Relaxed structures: BaPd2S4

In BaPd2S4, one S atom in 16 (next to 1 S) was replaced by Sb, I or Bi. All runs used one cell of 28 atoms, in which the atoms and the lattice relaxed.

BaPd2S4 (P21/m), relaxed in GAM (VASP):
{"group": "P2_1/m", "cell": {"a": 6.867, "b": 6.96, "c": 7.336, "beta": 108.87}, "sites": [["Ba", "2e", 0.2917, 0.75, 0.4998], ["Pd", "2a", 0, 0, 0], ["Pd", "2e", 0.485, 0.25, 0.9914], ["S", "2e", 0.0208, 0.75, 0.7844], ["S", "2e", 0.1938, 0.25, 0.4804], ["S", "4f", 0.3634, 0.5065, 0.1384]]}

Sb substituting for S (next to 1 S) in BaPd2S4 (P21/m), 1 in 16, spin-polarized, relaxed in r2SCAN (our DFT code):
28
Lattice="4.422 0 6.8472 -6.867 6.8852 -0.1117 -6.867 -6.8852 -0.1117" pbc="T T T"
Pd -6.849 -3.421 -0.091
Pd -6.872 0.004 -0.087
Pd -10.248 1.721 -0.071
Pd -6.872 3.439 -0.087
Pd -6.849 6.864 -0.091
Pd -3.357 1.721 -0.022
S -11.606 0.005 0.778
S -4.739 -3.447 0.89
S -4.721 0.041 0.854
S -4.721 3.401 0.854
S -7.552 -1.712 1.353
S -7.552 5.155 1.353
Sb -9.479 1.721 2.935
Ba -6.245 -5.164 3.217
S -6.682 -1.725 3.246
Ba -5.934 1.721 3.336
S 0.185 -1.718 3.358
Ba -3.236 -1.626 3.358
S -2.634 1.721 3.407
Ba -3.236 5.068 3.358
S -1.742 -5.164 5.342
S -1.779 1.721 5.317
S -4.57 -3.415 5.738
S -4.591 -0.025 5.803
S -4.591 3.468 5.803
S 2.297 -0.027 5.85
Pd -5.951 -1.731 6.614
Pd 0.916 -1.712 6.726

Sb substituting for S (next to 1 S) in BaPd2S4 (P21/m), 1 in 16, spin-polarized, relaxed in PBEsol (our DFT code):
28
Lattice="4.3036 0 6.6947 -6.7519 6.8151 -0.0649 -6.7519 -6.8151 -0.0649" pbc="T T T"
Pd -6.733 -3.382 -0.039
Pd -6.758 0.009 -0.041
Pd -10.07 1.704 -0.005
Pd -3.285 1.704 0
Pd -6.758 3.399 -0.041
Pd -6.733 6.789 -0.039
S -4.645 -3.407 0.943
S -11.396 -0.001 0.878
S -4.63 0.041 0.887
S -4.63 3.367 0.887
S -7.446 -1.685 1.381
S -7.446 5.093 1.381
Sb -9.407 1.704 2.913
Ba -6.193 -5.111 3.183
S -6.542 -1.704 3.267
S 0.21 -1.703 3.332
Ba -3.184 -1.6 3.344
Ba -5.9 1.704 3.281
S -2.663 1.704 3.327
Ba -3.184 5.008 3.344
S -1.778 1.704 5.23
S -1.722 -5.111 5.27
S -4.538 -3.383 5.634
S -4.568 -0.021 5.7
S 2.214 -0.025 5.698
S -4.568 3.429 5.7
Pd -5.904 -1.715 6.521
Pd 0.848 -1.693 6.586

Sb substituting for S (next to 1 S) in BaPd2S4 (P21/m), 1 in 16, spin-polarized, relaxed in GAM (VASP):
28
Lattice="4.5721 0 7.0425 -6.9763 7.0301 -0.1949 -6.9763 -7.0301 -0.1949" pbc="T T T"
Pd -13.913 -0.014 -0.356
Pd -6.937 -3.501 -0.161
Pd -6.978 -0.002 -0.169
Pd -10.394 1.758 -0.226
Pd -6.978 3.517 -0.169
Pd -3.415 1.758 -0.082
S -11.763 0.028 0.622
S -4.787 -3.543 0.816
S -4.791 0.056 0.782
S -4.791 3.459 0.782
S -7.625 -1.751 1.312
S -7.625 5.266 1.312
Sb -9.634 1.758 3.044
Ba -6.335 -5.273 3.192
S -6.794 -1.766 3.155
Ba -3.299 -1.656 3.34
Ba -3.299 5.171 3.34
S 0.183 -1.749 3.35
Ba -5.958 1.758 3.364
S -2.609 1.758 3.539
S -1.713 -5.273 5.432
S -1.776 1.758 5.391
S -4.556 -3.477 5.845
S -4.576 -0.048 5.892
S -4.576 3.563 5.892
S 2.42 -0.038 6.04
Pd -5.953 -1.772 6.693
Pd 1.024 -1.743 6.888

Sb substituting for S (next to 1 S) in BaPd2S4 (P21/m), 1 in 16, spin-polarized, relaxed in HSE06 (our DFT code):
28
Lattice="4.4211 0 6.929 -6.8168 6.883 -0.1446 -6.8168 -6.883 -0.1446" pbc="T T T"
Pd -6.794 -3.422 -0.125
Pd -6.819 0.003 -0.12
Pd -10.164 1.721 -0.131
Pd -3.328 1.721 -0.053
Pd -6.819 3.438 -0.12
Pd -6.794 6.864 -0.125
S -11.514 0.021 0.726
S -4.683 0.054 0.835
S -4.683 3.387 0.835
S -4.697 -3.463 0.871
S -7.489 -1.712 1.301
S -7.489 5.154 1.301
Sb -9.422 1.721 2.999
Ba -6.188 -5.162 3.221
S -6.626 -1.722 3.185
S 0.191 -1.72 3.329
Ba -3.226 -1.635 3.34
Ba -3.226 5.077 3.34
Ba -5.856 1.721 3.359
S -2.594 1.721 3.49
S -1.698 -5.162 5.41
S -1.739 1.721 5.385
S -4.501 -3.401 5.778
S -4.522 -0.037 5.837
S -4.522 3.479 5.837
S 2.315 -0.04 5.923
Pd -5.873 -1.73 6.664
Pd 0.944 -1.711 6.808

I substituting for S (next to 1 S) in BaPd2S4 (P21/m), 1 in 16, relaxed in r2SCAN (our DFT code):
28
Lattice="4.4099 0 6.9923 -6.7888 6.8822 -0.1495 -6.7888 -6.8822 -0.1495" pbc="T T T"
Pd -6.777 -3.406 -0.078
Pd -6.808 0.018 -0.145
Pd -10.211 1.721 -0.113
Pd -6.808 3.423 -0.145
Pd -3.315 1.721 -0.043
Pd 0.012 -0.035 0.072
S -11.505 -0.048 0.775
S -4.716 -3.393 0.925
S -4.676 0.058 0.852
S -4.676 3.383 0.852
S -7.504 -1.677 1.32
S -7.504 5.118 1.32
I -9.171 1.721 2.584
S -6.642 -1.684 3.226
Ba -6.053 -5.162 3.295
S 0.147 -1.757 3.375
Ba -3.192 -1.624 3.424
Ba -5.853 1.721 3.39
Ba -3.192 5.066 3.424
S -2.546 1.721 3.473
S -1.707 1.721 5.395
S -1.504 -5.162 5.637
S -4.475 -3.417 5.801
S -4.54 -0.018 5.869
S -4.54 3.46 5.869
S 2.314 -0.024 5.951
Pd -5.863 -1.742 6.71
Pd 0.926 -1.699 6.859

I substituting for S (next to 1 S) in BaPd2S4 (P21/m), 1 in 16, relaxed in PBEsol (our DFT code):
28
Lattice="4.3257 0 6.823 -6.7004 6.8226 -0.1198 -6.7004 -6.8226 -0.1198" pbc="T T T"
Pd -6.698 -3.366 -0.06
Pd -6.717 0.023 -0.118
Pd -10.081 1.706 -0.058
Pd -6.717 3.388 -0.118
Pd -6.698 6.777 -0.06
Pd -3.263 1.706 -0.025
S -11.356 -0.058 0.821
S -4.655 -3.353 0.941
S -4.607 0.054 0.864
S -4.607 3.357 0.864
S -7.422 -1.654 1.321
S -7.422 5.065 1.321
I -9.102 1.706 2.603
Ba -6.004 -5.117 3.221
S -6.524 -1.668 3.218
S 0.177 -1.743 3.338
Ba -5.796 1.706 3.312
Ba -3.15 -1.594 3.382
S -2.557 1.706 3.354
Ba -3.15 5.005 3.382
S -1.695 1.706 5.275
S -1.486 -5.117 5.517
S -4.452 -3.389 5.668
S -4.514 -0.006 5.749
S -4.514 3.418 5.749
S 2.248 -0.022 5.788
Pd -5.819 -1.725 6.575
Pd 0.881 -1.686 6.695

I substituting for S (next to 1 S) in BaPd2S4 (P21/m), 1 in 16, relaxed in GAM (VASP):
28
Lattice="4.5531 0 7.1762 -6.8899 7.0308 -0.2286 -6.8899 -7.0308 -0.2286" pbc="T T T"
Pd -6.905 0.011 -0.226
Pd -10.341 1.758 -0.248
Pd -6.905 3.504 -0.226
Pd -6.858 -3.494 -0.147
Pd -3.37 1.758 -0.098
Pd 0.032 -0.021 0.082
S -11.664 -0.019 0.621
S -4.774 -3.496 0.85
S -4.741 0.071 0.781
S -4.741 3.444 0.781
S -7.564 -1.72 1.283
S -7.564 5.236 1.283
I -9.29 1.758 2.6
S -6.745 -1.719 3.137
Ba -6.105 -5.273 3.315
S 0.145 -1.796 3.365
Ba -3.223 -1.663 3.425
Ba -5.892 1.758 3.417
Ba -3.223 5.178 3.425
S -2.513 1.758 3.594
S -1.705 1.758 5.46
S -1.508 -5.273 5.742
S -4.467 -3.477 5.898
S -4.525 -0.043 5.953
S -4.525 3.558 5.953
S 2.423 -0.039 6.127
Pd -5.866 -1.781 6.783
Pd 1.024 -1.735 7.012

I substituting for S (next to 1 S) in BaPd2S4 (P21/m), 1 in 16, relaxed in HSE06 (our DFT code):
28
Lattice="4.4101 0 7.0361 -6.7461 6.8843 -0.1775 -6.7461 -6.8843 -0.1775" pbc="T T T"
Pd -6.763 0.015 -0.166
Pd -10.127 1.721 -0.155
Pd -6.763 3.427 -0.166
Pd -6.728 -3.415 -0.116
Pd -3.293 1.721 -0.067
Pd -6.728 6.857 -0.116
S -11.428 -0.022 0.722
S -4.644 0.066 0.833
S -4.644 3.376 0.833
S -4.682 -3.42 0.899
S -7.444 -1.685 1.271
S -7.444 5.127 1.271
I -9.125 1.721 2.604
S -6.594 -1.687 3.168
Ba -5.995 -5.163 3.299
S 0.152 -1.755 3.346
Ba -3.18 -1.626 3.397
Ba -5.795 1.721 3.401
Ba -3.18 5.068 3.397
S -2.513 1.721 3.53
S -1.677 1.721 5.437
S -1.479 -5.163 5.644
S -4.423 -3.404 5.813
S -4.477 -0.028 5.881
S -4.477 3.471 5.881
S 2.323 -0.038 5.991
Pd -5.795 -1.739 6.726
Pd 0.951 -1.703 6.903

Bi substituting for S (next to 1 S) in BaPd2S4 (P21/m), 1 in 16, spin-polarized, relaxed in r2SCAN (our DFT code):
28
Lattice="4.4435 0 6.8754 -6.8703 6.8941 -0.1309 -6.8703 -6.8941 -0.1309" pbc="T T T"
Pd -6.848 -3.429 -0.1
Pd -6.879 0.005 -0.098
Pd -10.269 1.724 -0.129
Pd -6.879 3.442 -0.098
Pd -6.848 6.876 -0.1
Pd -3.359 1.724 -0.036
S -11.61 0.004 0.751
S -4.725 0.044 0.842
S -4.725 3.403 0.842
S -4.74 -3.451 0.882
S -7.553 -1.717 1.34
S -7.553 5.164 1.34
Bi -9.462 1.724 2.817
Ba -6.259 -5.171 3.21
S -6.682 -1.732 3.233
Ba -5.912 1.724 3.339
S 0.189 -1.715 3.364
Ba -3.237 -1.609 3.356
S -2.626 1.724 3.424
Ba -3.237 5.056 3.356
S -1.77 1.724 5.336
S -1.698 -5.171 5.368
S -4.545 -3.421 5.741
S -4.574 -0.03 5.809
S -4.574 3.477 5.809
S 2.325 -0.026 5.872
Pd -5.932 -1.737 6.619
Pd 0.938 -1.71 6.749

Bi substituting for S (next to 1 S) in BaPd2S4 (P21/m), 1 in 16, spin-polarized, relaxed in PBEsol (our DFT code):
28
Lattice="4.3187 0 6.7306 -6.7503 6.8251 -0.081 -6.7503 -6.8251 -0.081" pbc="T T T"
Pd -6.762 0.013 -0.05
Pd -10.09 1.706 -0.067
Pd -6.762 3.4 -0.05
Pd -6.727 -3.388 -0.04
Pd -3.283 1.706 -0.019
Pd -6.727 6.8 -0.04
S -4.639 -3.409 0.944
S -11.39 -0.003 0.863
S -4.628 0.047 0.875
S -4.628 3.365 0.875
S -7.444 -1.686 1.37
S -7.444 5.099 1.37
Bi -9.385 1.706 2.827
Ba -6.204 -5.119 3.185
S -6.54 -1.703 3.257
S 0.211 -1.709 3.338
Ba -3.188 -1.577 3.348
Ba -5.872 1.706 3.287
Ba -3.188 4.99 3.348
S -2.655 1.706 3.352
S -1.674 -5.119 5.317
S -1.77 1.706 5.257
S -4.511 -3.386 5.644
S -4.553 -0.027 5.714
S 2.239 -0.026 5.725
S -4.553 3.439 5.714
Pd -5.883 -1.722 6.538
Pd 0.867 -1.691 6.619

Bi substituting for S (next to 1 S) in BaPd2S4 (P21/m), 1 in 16, spin-polarized, relaxed in GAM (VASP):
28
Lattice="4.6052 0 7.0581 -6.9909 7.0451 -0.2181 -6.9909 -7.0451 -0.2181" pbc="T T T"
Pd -13.931 -0.008 -0.393
Pd -10.421 1.761 -0.268
Pd -6.94 -3.515 -0.175
Pd -6.994 -0.002 -0.183
Pd -6.994 3.525 -0.183
Pd -3.421 1.761 -0.104
S -11.783 0.024 0.591
S -4.792 -3.547 0.809
S -4.8 0.06 0.762
S -4.8 3.462 0.762
S -7.635 -1.76 1.292
S -7.635 5.282 1.292
Bi -9.653 1.761 2.887
S -6.806 -1.774 3.137
Ba -6.382 -5.284 3.157
Ba -3.308 -1.627 3.329
Ba -3.308 5.15 3.329
S 0.185 -1.748 3.356
Ba -5.946 1.761 3.361
S -2.611 1.761 3.545
S -1.66 -5.284 5.446
S -1.77 1.761 5.395
S -4.529 -3.488 5.828
S -4.561 -0.051 5.89
S -4.561 3.574 5.89
S 2.462 -0.034 6.046
Pd -5.934 -1.781 6.678
Pd 1.056 -1.741 6.896

Bi substituting for S (next to 1 S) in BaPd2S4 (P21/m), 1 in 16, spin-polarized, relaxed in HSE06 (our DFT code):
28
Lattice="4.4474 0 6.9471 -6.8258 6.8924 -0.1649 -6.8258 -6.8924 -0.1649" pbc="T T T"
Pd -10.189 1.723 -0.179
Pd -6.799 -3.432 -0.139
Pd -6.831 0.003 -0.13
Pd -3.334 1.723 -0.066
Pd -6.831 3.443 -0.13
Pd -6.799 6.878 -0.139
S -11.53 0.02 0.692
S -4.691 0.056 0.821
S -4.691 3.39 0.821
S -4.704 -3.466 0.857
S -7.495 -1.719 1.286
S -7.495 5.165 1.286
Bi -9.409 1.723 2.863
Ba -6.208 -5.169 3.205
S -6.631 -1.732 3.17
S 0.195 -1.714 3.335
Ba -3.229 -1.616 3.333
Ba -3.229 5.063 3.333
Ba -5.84 1.723 3.359
S -2.587 1.723 3.499
S -1.66 -5.169 5.418
S -1.731 1.723 5.394
S -4.481 -3.408 5.771
S -4.506 -0.041 5.838
S -4.506 3.487 5.838
S 2.345 -0.038 5.936
Pd -5.857 -1.736 6.656
Pd 0.969 -1.71 6.821
